Hf4NbN5 (Immm)

This crystal was built from Ti4NbN5 (Immm; itself made from TiN by substitution) by replacing Ti by Hf.

PBEsol: plane-wave DFT (VASP), gave the structure
PET-OMat-S: machine-learned potential, relaxed for itself

Computing times, on virtual CPUs of a shared server
Method | k-points | One run
PBEsol (VASP) | 10×10×10 | 3.1 min on 4 CPUs
r2SCAN+rVV10 (VASP) | 10×10×10 | 6.3 min on 8 CPUs
PET-OMat-S | n/a | under 1 s on 1 CPU
One run is the wall time to compute the 10-atom cell from scratch, at fixed geometry with those k-points, plus any analysis of its bands, orbitals and charges, which differs between methods.

The density of states is a broadened average over interpolated bands, and can be 20% or more from the value at the Fermi level itself.

{"space_group": "Immm (No. 71)", "abc_angstrom": [3.156, 4.475, 15.804], "angles": [90, 90, 90], "sites": [["N", "4j", 0, 0.5, 0.1995], ["N", "4j", 0.5, 0, 0.1011], ["N", "2d", 0, 0.5, 0], ["Hf", "4i", 0, 0, 0.1995], ["Hf", "4i", 0, 0, 0.4024], ["Nb", "2a", 0, 0, 0]]}

Property | Method and value
Formation energy (eV/atom) | PBEsol gives −1.833, PET-OMat-S gives −1.648
Volume per atom (Å³) | PBEsol gives 11.16, PET-OMat-S gives 11.53
Bulk modulus (GPa) | PET-OMat-S gives 261
Density of states at E_F (states/eV per atom) | PBEsol gives 0.34

It has no band gap in PBEsol, and the states at the Fermi level are mainly Hf d and Nb d.

At 0 K, PET-OMat-S finds it unstable, with imaginary vibration in a supercell of 80 atoms (down to 105i cm⁻¹).